Relaxed structures: Ag2CO3

In Ag2CO3, one C atom in 6 was replaced by Be, Zn or Se. All runs used one cell of 36 atoms, in which the atoms and the lattice relaxed.

Ag2CO3 (P21/m), relaxed in r2SCAN+D3(BJ)-ATM:
{"group": "P2_1/m", "cell": {"a": 3.141, "b": 9.618, "c": 4.883, "beta": 92.77}, "sites": [["Ag", "4f", 0.236, 0.5722, 0.2], ["C", "2e", 0.2108, 0.25, 0.2849], ["O", "2e", 0.0396, 0.25, 0.0381], ["O", "4f", 0.296, 0.1346, 0.4068]]}

Be substituting for C in Ag2CO3 (P21/m), 1 in 6, relaxed in r2SCAN:
36
Lattice="-3.5153 0 4.9469 6.1346 0 4.6674 0 9.7086 0" pbc="T T T"
O -0.013 2.427 0.19
Ag 0.769 5.554 0.988
Ag 0.769 9.009 0.988
C 0.525 2.427 1.372
O 0.789 1.322 1.956
O 0.789 3.532 1.956
O 2.104 5.959 2.706
O 2.104 8.604 2.706
O -1.208 6.167 2.855
O -1.208 8.396 2.855
C -0.89 7.281 3.415
Be 2.376 7.281 3.423
Ag 2.29 0.64 3.772
Ag 2.29 4.215 3.772
Ag -0.922 0.635 3.902
Ag -0.922 4.22 3.902
O -0.249 7.281 4.527
O 3.023 7.281 4.821
O 2.82 2.427 4.901
O -0.32 2.427 5.057
Ag 3.482 5.505 5.728
Ag 3.482 9.058 5.728
Ag 0.351 5.623 5.893
Ag 0.351 8.94 5.893
C 3.429 2.427 6.052
C 0.271 2.427 6.217
O 3.731 1.321 6.621
O 3.731 3.534 6.621
O 0.557 1.317 6.789
O 0.557 3.537 6.789
O 1.792 6.173 7.744
O 1.792 8.39 7.744
C 2.088 7.281 8.314
Ag 1.956 0.645 8.705
Ag 1.956 4.209 8.705
O 2.704 7.281 9.446

Be substituting for C in Ag2CO3 (P21/m), 1 in 6, relaxed in PBEsol:
36
Lattice="-3.5279 0 5.0133 5.9961 0 4.6161 0 9.641 0" pbc="T T T"
O -0.1 2.41 0.174
Ag 0.762 5.496 0.965
Ag 0.762 8.966 0.965
C 0.449 2.41 1.357
O 0.717 1.303 1.943
O 0.717 3.518 1.943
O 2.063 5.902 2.672
O 2.063 8.56 2.672
O -1.201 6.115 2.919
O -1.201 8.347 2.919
Be 2.343 7.231 3.391
C -0.873 7.231 3.476
Ag 2.182 0.629 3.778
Ag 2.182 4.191 3.778
Ag -0.976 0.625 3.948
Ag -0.976 4.196 3.948
O -0.207 7.231 4.582
O -3.377 7.231 4.846
O 3.019 7.231 4.781
O 2.649 2.41 4.896
O -0.449 2.41 5.084
Ag 3.407 5.466 5.708
Ag 3.407 8.996 5.708
Ag 0.286 5.559 5.911
Ag 0.286 8.902 5.911
C 3.28 2.41 6.042
C 0.167 2.41 6.238
O 3.59 1.301 6.61
O 3.59 3.52 6.61
O 0.462 1.299 6.809
O 0.462 3.522 6.809
O 1.695 6.12 7.755
O 1.695 8.342 7.755
C 1.991 7.231 8.329
Ag 1.781 0.621 8.74
Ag 1.781 4.199 8.74

Be substituting for C in Ag2CO3 (P21/m), 1 in 6, relaxed in r2SCAN+D3(BJ)-ATM:
36
Lattice="-3.4326 0 4.8978 6.0913 0 4.6929 0 9.6958 0" pbc="T T T"
O 0.021 2.424 0.178
Ag 0.759 5.548 0.99
Ag 0.759 8.995 0.99
C 0.548 2.424 1.365
O 0.808 1.32 1.951
O 0.808 3.528 1.951
O 2.082 5.952 2.712
O 2.082 8.592 2.712
O -1.184 6.158 2.831
O -1.184 8.386 2.831
C -0.868 7.272 3.392
Be 2.349 7.272 3.431
Ag 2.286 0.64 3.776
Ag 2.286 4.208 3.776
Ag -0.885 0.636 3.881
Ag -0.885 4.212 3.881
O -0.234 7.272 4.506
O 2.987 7.272 4.832
O 2.846 2.424 4.896
O -0.253 2.424 5.028
Ag 3.482 5.499 5.726
Ag 3.482 9.045 5.726
Ag 0.411 5.616 5.854
Ag 0.411 8.927 5.854
C 3.449 2.424 6.049
C 0.329 2.424 6.191
O 3.75 1.318 6.619
O 3.75 3.53 6.619
O 0.613 1.314 6.764
O 0.613 3.534 6.764
O 1.81 6.164 7.731
O 1.81 8.38 7.731
C 2.104 7.272 8.302
Ag 2.001 0.649 8.679
Ag 2.001 4.199 8.679
O 2.715 7.272 9.436

Zn substituting for C in Ag2CO3 (P21/m), 1 in 6, relaxed in r2SCAN:
36
Lattice="-3.4813 0 4.9253 6.162 0 4.7089 0 9.9166 0" pbc="T T T"
Ag 0.667 5.553 0.905
Ag 0.667 9.321 0.905
C 0.47 2.479 1.244
O 0.741 1.383 1.836
O 0.741 3.576 1.836
O 2.128 5.827 2.508
O 2.128 9.048 2.508
O -1.22 6.32 2.963
O -1.22 8.555 2.963
C -0.802 7.437 3.433
Zn 2.203 7.437 3.459
Ag 2.364 0.728 3.778
Ag 2.364 4.23 3.778
Ag -0.748 0.613 3.899
Ag -0.748 4.345 3.899
O 0.086 7.437 4.38
O 6.097 2.479 4.771
O -3.366 7.437 4.877
O -0.227 2.479 4.984
O 2.889 2.479 4.96
O 2.983 7.437 5.172
Ag 3.485 5.574 5.86
Ag 0.481 5.791 5.925
Ag 0.481 9.084 5.925
Ag 3.485 9.301 5.86
C 3.491 2.479 6.115
C 0.35 2.479 6.155
O 0.627 1.367 6.725
O 3.79 1.373 6.686
O 0.627 3.591 6.725
O 3.79 3.585 6.686
O 1.76 6.334 7.942
O 1.76 8.541 7.942
C 2.101 7.437 8.49
Ag 1.914 0.683 8.66
Ag 1.914 4.275 8.66

Zn substituting for C in Ag2CO3 (P21/m), 1 in 6, relaxed in PBEsol:
36
Lattice="-3.4935 0 4.9756 6.0538 0 4.6652 0 9.831 0" pbc="T T T"
Ag 0.664 5.505 0.892
Ag 0.664 9.241 0.892
C 0.38 2.458 1.237
O 0.657 1.359 1.829
O 0.657 3.557 1.829
O 2.115 5.763 2.482
O 2.115 8.984 2.482
O -1.18 6.256 3.017
O -1.18 8.491 3.017
Zn 2.258 7.373 3.409
C -0.779 7.373 3.513
Ag 2.261 0.711 3.795
Ag 2.261 4.204 3.795
Ag -0.814 0.62 3.924
Ag -0.814 4.295 3.924
O 0.072 7.373 4.501
O 5.881 2.458 4.721
O -3.33 7.373 4.896
O -0.344 2.458 5.013
O 2.726 2.458 4.971
O 3.079 7.373 5.095
Ag 3.447 5.522 5.838
Ag 3.447 9.224 5.838
Ag 0.441 5.669 5.898
Ag 0.441 9.078 5.898
C 3.349 2.458 6.121
C 0.254 2.458 6.178
O 3.657 1.349 6.692
O 3.657 3.566 6.692
O 0.54 1.346 6.751
O 0.54 3.57 6.751
O 1.714 6.268 7.889
O 1.714 8.479 7.889
C 2.042 7.373 8.451
Ag 1.746 0.644 8.707
Ag 1.746 4.272 8.707

Zn substituting for C in Ag2CO3 (P21/m), 1 in 6, relaxed in r2SCAN+D3(BJ)-ATM:
36
Lattice="-3.4009 0 4.8745 6.1166 0 4.7287 0 9.9105 0" pbc="T T T"
O -0.029 2.478 0.052
Ag 0.66 5.552 0.908
Ag 0.66 9.313 0.908
C 0.496 2.478 1.238
O 0.762 1.382 1.831
O 0.762 3.573 1.831
O 2.111 5.822 2.513
O 2.111 9.044 2.513
O -1.199 6.315 2.931
O -1.199 8.55 2.931
C -0.789 7.433 3.409
Zn 2.211 7.433 3.449
Ag 2.352 0.729 3.781
Ag 2.352 4.226 3.781
Ag -0.73 0.616 3.875
Ag -0.73 4.339 3.875
O 0.078 7.433 4.371
O -3.304 7.433 4.835
O -0.177 2.478 4.957
O 2.907 2.478 4.953
O 2.955 7.433 5.177
Ag 3.492 5.571 5.848
Ag 3.492 9.295 5.848
Ag 0.539 5.776 5.878
Ag 0.539 9.089 5.878
C 0.395 2.478 6.129
C 3.506 2.478 6.108
O 0.671 1.367 6.7
O 3.804 1.372 6.679
O 0.671 3.589 6.7
O 3.804 3.584 6.679
O 1.773 6.33 7.923
O 1.773 8.535 7.923
C 2.116 7.433 8.468
Ag 1.966 0.686 8.623
Ag 1.966 4.269 8.623

Se substituting for C in Ag2CO3 (P21/m), 1 in 6, relaxed in r2SCAN:
36
Lattice="-3.6294 0 4.766 6.5446 0 4.6755 0 9.7622 0" pbc="T T T"
O -0.002 2.441 0.201
Ag 0.532 5.522 0.968
Ag 0.532 9.122 0.968
C 0.615 2.441 1.334
O 0.925 1.331 1.902
O 0.925 3.55 1.902
O 1.76 6.01 3.006
O -1.3 6.212 2.959
Se 2.84 7.322 2.983
O -1.3 8.431 2.959
O 1.76 8.633 3.006
Ag 2.544 0.856 3.641
Ag 2.544 4.026 3.641
C -1.054 7.322 3.566
Ag -0.983 0.601 3.932
Ag -0.983 4.28 3.932
O 3.351 7.322 4.636
O -0.232 2.441 4.848
O 3.494 2.441 4.836
O -0.587 7.322 4.765
Ag 0.955 5.665 5.424
Ag 0.955 8.978 5.424
Ag 3.955 5.49 5.666
Ag 3.955 9.154 5.666
C 0.412 2.441 5.978
C 3.875 2.441 6.079
O 0.719 1.32 6.525
O 0.719 3.561 6.525
O 4.067 1.332 6.69
O 4.067 3.55 6.69
O 2.04 6.209 7.519
O 2.04 8.434 7.519
C 2.304 7.322 8.107
Ag 2.113 0.747 8.427
Ag 2.113 4.134 8.427
O 2.807 7.322 9.297

Se substituting for C in Ag2CO3 (P21/m), 1 in 6, relaxed in PBEsol:
36
Lattice="-3.6533 0 4.8695 6.3654 0 4.6078 0 9.7089 0" pbc="T T T"
O -0.126 2.427 0.199
Ag 0.525 5.467 0.941
Ag 0.525 9.096 0.941
C 0.497 2.427 1.336
O 0.807 1.316 1.909
O 0.807 3.538 1.909
O 1.767 5.965 2.898
Se 2.861 7.282 2.92
O 1.767 8.599 2.898
O -1.277 6.169 3.011
O -1.277 8.394 3.011
C -0.994 7.282 3.604
Ag 2.406 0.793 3.677
Ag 2.406 4.061 3.677
Ag -1.046 0.587 3.989
Ag -1.046 4.268 3.989
O 3.346 7.282 4.605
O 3.161 2.427 4.848
O -0.452 7.282 4.778
O -0.408 2.427 4.915
Ag 0.871 5.577 5.489
Ag 0.871 8.986 5.489
Ag 3.813 5.458 5.652
Ag 3.813 9.106 5.652
C 0.236 2.427 6.054
C 3.619 2.427 6.073
O 0.538 1.303 6.603
O 0.538 3.551 6.603
O 3.841 1.315 6.674
O 3.841 3.54 6.674
O 1.942 6.166 7.559
O 1.942 8.397 7.559
C 2.212 7.282 8.147
Ag 1.88 0.723 8.485
Ag 1.88 4.132 8.485
O 2.732 7.282 9.336

Se substituting for C in Ag2CO3 (P21/m), 1 in 6, relaxed in r2SCAN+D3(BJ)-ATM:
36
Lattice="-3.5342 0 4.7253 6.4787 0 4.7161 0 9.741 0" pbc="T T T"
O 0.047 2.435 0.187
Ag 0.545 5.515 0.965
Ag 0.545 9.097 0.965
C 0.635 2.435 1.335
O 0.931 1.326 1.909
O 0.931 3.544 1.909
O -1.265 6.197 2.937
O -1.265 8.415 2.937
O 1.735 5.993 3.008
Se 2.811 7.306 2.996
O 1.735 8.618 3.008
C -1.029 7.306 3.545
Ag 2.524 0.853 3.663
Ag 2.524 4.017 3.663
Ag -0.936 0.612 3.902
Ag -0.936 4.259 3.902
O 3.293 7.306 4.657
O -0.151 2.435 4.83
O -0.582 7.306 4.754
O 3.489 2.435 4.853
Ag 0.948 5.656 5.435
Ag 0.948 8.956 5.435
Ag 3.941 5.485 5.678
Ag 3.941 9.127 5.678
C 0.473 2.435 5.97
C 3.881 2.435 6.09
O 0.772 1.316 6.522
O 0.772 3.555 6.522
O 4.079 1.327 6.699
O 4.079 3.544 6.699
O 2.065 6.193 7.515
O 2.065 8.418 7.515
C 2.324 7.306 8.105
Ag 2.16 0.747 8.427
Ag 2.16 4.124 8.427
O 2.814 7.306 9.3
